Relaxed structures: InGaO3

In InGaO3, one In atom in 8 was replaced by Al or Hg. All runs used one cell of 40 atoms, in which the atoms and the lattice relaxed.

InGaO3 (P63/mmc), relaxed in r2SCAN+D3(BJ):
{"group": "P6_3/mmc", "cell": {"a": 3.313, "c": 12.014}, "sites": [["Ga", "2d", "1/3", "2/3", 0.75], ["In", "2a", 0, 0, 0], ["O", "2b", 0, 0, 0.25], ["O", "4f", "1/3", "2/3", 0.5875]]}

Al substituting for In in InGaO3 (P63/mmc), 1 in 8, relaxed in r2SCAN:
{"group": "P-3m1", "cell": {"a": 6.586, "c": 11.971}, "sites": [["Al", "1a", 0, 0, 0], ["Ga", "2d", "1/3", "2/3", 0.753], ["Ga", "6i", 0.1647, 0.3294, 0.2463], ["In", "1b", 0, 0, 0.5], ["In", "3e", 0, 0.5, 0], ["In", "3f", 0, 0.5, 0.5], ["O", "2c", 0, 0, 0.2598], ["O", "2d", "1/3", "2/3", 0.5917], ["O", "2d", "1/3", "2/3", 0.9176], ["O", "6i", 0.0021, 0.501, 0.2419], ["O", "6i", 0.1506, 0.3012, 0.0835], ["O", "6i", 0.1689, 0.3377, 0.4115]]}

Al substituting for In in InGaO3 (P63/mmc), 1 in 8, relaxed in PBEsol:
{"group": "P-3m1", "cell": {"a": 6.599, "c": 11.975}, "sites": [["Al", "1a", 0, 0, 0], ["Ga", "2d", "1/3", "2/3", 0.7529], ["Ga", "6i", 0.1648, 0.3296, 0.2462], ["In", "1b", 0, 0, 0.5], ["In", "3e", 0, 0.5, 0], ["In", "3f", 0, 0.5, 0.5], ["O", "2c", 0, 0, 0.2602], ["O", "2d", "1/3", "2/3", 0.5915], ["O", "2d", "1/3", "2/3", 0.9178], ["O", "6i", 0.002, 0.501, 0.2417], ["O", "6i", 0.1506, 0.3013, 0.0833], ["O", "6i", 0.1689, 0.3377, 0.4117]]}

Al substituting for In in InGaO3 (P63/mmc), 1 in 8, relaxed in r2SCAN+D3(BJ):
{"group": "P-3m1", "cell": {"a": 6.571, "c": 11.938}, "sites": [["Al", "1a", 0, 0, 0], ["Ga", "2d", "1/3", "2/3", 0.7531], ["Ga", "6i", 0.1647, 0.3295, 0.2463], ["In", "1b", 0, 0, 0.5], ["In", "3e", 0, 0.5, 0], ["In", "3f", 0, 0.5, 0.5], ["O", "2c", 0, 0, 0.26], ["O", "2d", "1/3", "2/3", 0.5918], ["O", "2d", "1/3", "2/3", 0.9176], ["O", "6i", 0.0021, 0.5011, 0.2418], ["O", "6i", 0.1505, 0.3011, 0.0835], ["O", "6i", 0.1689, 0.3378, 0.4115]]}

Hg substituting for In in InGaO3 (P63/mmc), 1 in 8, spin-polarized, relaxed in r2SCAN:
{"group": "P-3m1", "cell": {"a": 6.655, "c": 12.093}, "sites": [["Ga", "2d", "1/3", "2/3", 0.7491], ["Ga", "6i", 0.1669, 0.3337, 0.2516], ["Hg", "1a", 0, 0, 0], ["In", "1b", 0, 0, 0.5], ["In", "3e", 0, 0.5, 0], ["In", "3f", 0, 0.5, 0.5], ["O", "2c", 0, 0, 0.2489], ["O", "2d", "1/3", "2/3", 0.5863], ["O", "2d", "1/3", "2/3", 0.9108], ["O", "6i", 0.0007, 0.5003, 0.7473], ["O", "6i", 0.1662, 0.3324, 0.413], ["O", "6i", 0.174, 0.348, 0.0897]]}

Hg substituting for In in InGaO3 (P63/mmc), 1 in 8, spin-polarized, relaxed in PBEsol:
{"group": "P-3m1", "cell": {"a": 6.665, "c": 12.094}, "sites": [["Ga", "2d", "1/3", "2/3", 0.7493], ["Ga", "6i", 0.1668, 0.3336, 0.2515], ["Hg", "1a", 0, 0, 0], ["In", "1b", 0, 0, 0.5], ["In", "3e", 0, 0.5, 0], ["In", "3f", 0, 0.5, 0.5], ["O", "2c", 0, 0, 0.2492], ["O", "2d", "1/3", "2/3", 0.5863], ["O", "2d", "1/3", "2/3", 0.9111], ["O", "6i", 0.0006, 0.5003, 0.7475], ["O", "6i", 0.1663, 0.3325, 0.4132], ["O", "6i", 0.1734, 0.3467, 0.0892]]}

Hg substituting for In in InGaO3 (P63/mmc), 1 in 8, spin-polarized, relaxed in r2SCAN+D3(BJ):
{"group": "P-3m1", "cell": {"a": 6.639, "c": 12.061}, "sites": [["Ga", "2d", "1/3", "2/3", 0.7491], ["Ga", "6i", 0.1668, 0.3337, 0.2516], ["Hg", "1a", 0, 0, 0], ["In", "1b", 0, 0, 0.5], ["In", "3e", 0, 0.5, 0], ["In", "3f", 0, 0.5, 0.5], ["O", "2c", 0, 0, 0.2489], ["O", "2d", "1/3", "2/3", 0.5863], ["O", "2d", "1/3", "2/3", 0.9108], ["O", "6i", 0.0007, 0.5003, 0.7473], ["O", "6i", 0.1662, 0.3324, 0.413], ["O", "6i", 0.1739, 0.3478, 0.0897]]}
